Relaxed structures: Ag8SF6

In Ag8SF6, one F atom in 12 was replaced by O or Cl. All runs used one cell of 30 atoms, in which the atoms and the lattice relaxed.

Ag8SF6 (R-3), relaxed in r2SCAN+rVV10:
{"group": "R-3", "cell": {"a": 9.079, "c": 9.821}, "sites": [["Ag", "6c", 0, 0, 0.3516], ["Ag", "18f", 0.0193, 0.224, 0.1453], ["F", "18f", 0.0235, 0.2594, 0.6173], ["S", "3a", 0, 0, 0]]}

O substituting for F in Ag8SF6 (R-3), 1 in 12, relaxed in r2SCAN:
30
Lattice="0.3607 -5.5233 -6.4678 4.2848 -2.6199 6.1195 -4.7697 -2.4804 6.4886" pbc="T T T"
Ag 0.532 -5.419 -3.129
F 1.924 -5.81 -0.866
F -1.222 -7.325 -0.813
Ag -0.545 -5.311 -0.457
O -0.415 -3.255 -0.057
Ag 3.684 -6.343 1.009
Ag -2.428 -8.286 1.228
Ag -1.235 -1.417 1.28
Ag 1.062 -3.998 1.548
Ag 0.663 -6.933 1.631
Ag -1.816 -5.083 2
F 3.115 -4.785 2.449
F -2.545 -2.698 2.58
F -0.894 -8.618 2.735
F 2.468 -7.761 3.143
F 0.675 -2.129 3.177
S 0.101 -5.463 3.528
F -3.327 -5.833 3.711
Ag -0.998 -3.503 4.441
Ag 1.006 -8.758 4.529
Ag -1.345 -7 4.722
Ag 2.27 -5.561 4.663
Ag 2.175 -2.576 4.746
Ag -3.822 -4.317 5.227
S -0.097 -10.462 5.973
Ag 0.131 -5.221 6.482
F 0.817 -7.407 6.694
F 0.8 -3.03 6.722
F -2.129 -5.065 6.998
Ag -0.529 -5.299 9.277

O substituting for F in Ag8SF6 (R-3), 1 in 12, relaxed in PBEsol:
30
Lattice="0.3241 -5.3621 -6.5802 4.2365 -2.5914 6.2884 -4.6206 -2.4374 6.6078" pbc="T T T"
Ag 0.454 -5.292 -3.184
F 1.966 -5.646 -0.859
F -1.17 -7.202 -0.83
Ag -0.526 -5.192 -0.461
O -0.453 -3.147 -0.109
Ag 3.576 -6.203 1.138
Ag -2.329 -8.013 1.339
Ag -1.15 -1.357 1.309
Ag 0.699 -6.767 1.635
Ag 0.92 -3.865 1.621
Ag -1.757 -5.068 2.036
F 3.014 -4.643 2.538
F -2.335 -2.648 2.616
F -0.767 -8.435 2.744
F 2.356 -7.631 3.29
F 0.822 -2.116 3.391
S 0.149 -5.366 3.542
F -3.28 -5.653 3.822
Ag -0.921 -3.493 4.518
Ag 0.996 -8.588 4.738
Ag -1.274 -6.82 4.74
Ag 2.194 -5.468 4.798
Ag 2.339 -2.547 4.889
Ag -3.735 -4.154 5.333
S 0.017 -10.192 6.261
Ag 0.05 -5.132 6.583
F 0.879 -3.008 6.843
F 0.819 -7.235 6.971
F -2.154 -4.948 7.167
Ag -0.326 -5.23 9.477
